Relaxed structures: Mo6C5

In Mo6C5, a fraction x of the Mo atoms was replaced by Ta. Every composition used one cell of 11 atoms with 6 of these sites, and the atoms and the lattice relaxed.

Mo6C5 (C2/m), relaxed in r2SCAN:
{"group": "C2/m", "cell": {"a": 5.358, "b": 9.357, "c": 5.305, "beta": 109.83}, "sites": [["C", "2a", 0, 0, 0], ["C", "4g", 0, 0.3424, 0], ["C", "4h", 0, 0.1663, 0.5], ["Mo", "4i", 0.224, 0, 0.7713], ["Mo", "8j", 0.2351, 0.1828, 0.2381]]}

Mo6C5 (C2/m), relaxed in r2SCAN+rVV10:
{"group": "C2/m", "cell": {"a": 5.337, "b": 9.3, "c": 5.296, "beta": 109.74}, "sites": [["C", "2a", 0, 0, 0], ["C", "4g", 0, 0.3415, 0], ["C", "4h", 0, 0.1665, 0.5], ["Mo", "4i", 0.2251, 0, 0.7676], ["Mo", "8j", 0.2376, 0.1804, 0.239]]}

Ta2Mo4C5 (P1), relaxed in PBEsol:
11
Lattice="2.6463 -4.6504 -0.0023 2.7109 4.6876 -0.0139 -1.8009 -0.0187 4.9921" pbc="T T T"
C 2.692 4.664 0.037
Mo 0.862 -1.671 1.205
Ta 3.641 0.038 1.183
Mo 0.842 1.641 1.159
C 1.803 -3.134 2.498
C 1.834 3.108 2.479
Ta 2.693 -1.624 3.748
Mo 2.735 1.707 3.801
Mo -0.197 0.013 3.852
C 0.901 1.513 4.932
C 0.884 -1.493 4.964

Ta2Mo4C5 (P1), relaxed in r2SCAN+rVV10:
11
Lattice="2.6536 -4.6709 -0.0034 2.7293 4.7145 -0.0217 -1.8179 -0.0244 5.0125" pbc="T T T"
C 2.703 4.68 0.036
Mo 0.875 -1.681 1.217
Ta 3.658 0.044 1.177
Mo 0.846 1.645 1.152
C 1.812 -3.155 2.506
C 1.842 3.123 2.482
Ta 2.696 -1.637 3.756
Mo 2.741 1.723 3.82
Mo -0.226 0.02 3.87
C 0.903 1.518 4.939
C 0.887 -1.495 4.974

Ta4Mo2C5 (C2), relaxed in PBEsol:
{"group": "C2", "cell": {"a": 5.369, "b": 9.426, "c": 5.348, "beta": 109.85}, "sites": [["C", "2a", 0, 0.002, 0], ["C", "2a", 0, 0.3357, 0], ["C", "2a", 0, 0.6625, 0], ["C", "2b", 0, 0.1672, 0.5], ["C", "2b", 0, 0.8378, 0.5], ["Mo", "4c", 0.2364, 0.8218, 0.2386], ["Ta", "4c", 0.2378, 0.9989, 0.7621], ["Ta", "4c", 0.2445, 0.1767, 0.2475]]}

Ta4Mo2C5 (C2), relaxed in r2SCAN+rVV10:
{"group": "C2", "cell": {"a": 5.386, "b": 9.468, "c": 5.368, "beta": 109.93}, "sites": [["C", "2a", 0, 0.0032, 0], ["C", "2a", 0, 0.3356, 0], ["C", "2a", 0, 0.6619, 0], ["C", "2b", 0, 0.1663, 0.5], ["C", "2b", 0, 0.8384, 0.5], ["Mo", "4c", 0.2367, 0.8217, 0.2388], ["Ta", "4c", 0.2372, 0.9986, 0.7626], ["Ta", "4c", 0.2453, 0.1771, 0.2484]]}

Ta5MoC5 (P1), relaxed in PBEsol:
11
Lattice="2.7102 -4.7199 -0.0037 2.6781 4.7013 -0.0064 -1.8055 0.0048 5.059" pbc="T T T"
C 2.695 1.544 0.002
Ta 0.87 -1.645 1.247
Ta 3.67 -0.027 1.195
Ta 0.861 1.647 1.247
C 1.796 -3.165 2.525
C 1.777 3.163 2.52
Mo 2.731 -1.668 3.822
Ta -0.082 0.003 3.842
Ta 2.707 1.632 3.801
C 0.907 -4.707 5.048
C 0.887 -1.563 5.051

Ta5MoC5 (P1), relaxed in r2SCAN+rVV10:
11
Lattice="2.7187 -4.7367 -0.008 2.6847 4.717 -0.0051 -1.8133 0.0081 5.0746" pbc="T T T"
C 2.695 -1.577 -0.007
C 2.703 1.551 0.003
Ta 3.68 -0.033 1.197
Ta 0.875 -1.65 1.252
Ta 0.864 1.654 1.255
C 1.796 -3.183 2.526
C 1.788 3.177 2.525
Mo 2.73 -1.662 3.823
Ta 2.71 1.638 3.809
Ta -0.083 0.005 3.852
C 0.912 -4.715 5.064

Ta6C5 (C2/m), relaxed in PBEsol:
{"group": "C2/m", "cell": {"a": 5.419, "b": 9.394, "c": 5.413, "beta": 109.7}, "sites": [["C", "2a", 0, 0, 0], ["C", "4g", 0, 0.3331, 0], ["C", "4h", 0, 0.1643, 0.5], ["Ta", "4i", 0.2395, 0, 0.7604], ["Ta", "8j", 0.244, 0.1739, 0.2476]]}

Ta6C5 (C2/m), relaxed in r2SCAN+rVV10:
{"group": "C2/m", "cell": {"a": 5.433, "b": 9.422, "c": 5.428, "beta": 109.72}, "sites": [["C", "2a", 0, 0, 0], ["C", "4g", 0, 0.3327, 0], ["C", "4h", 0, 0.164, 0.5], ["Ta", "4i", 0.2398, 0, 0.7598], ["Ta", "8j", 0.2446, 0.1735, 0.2481]]}
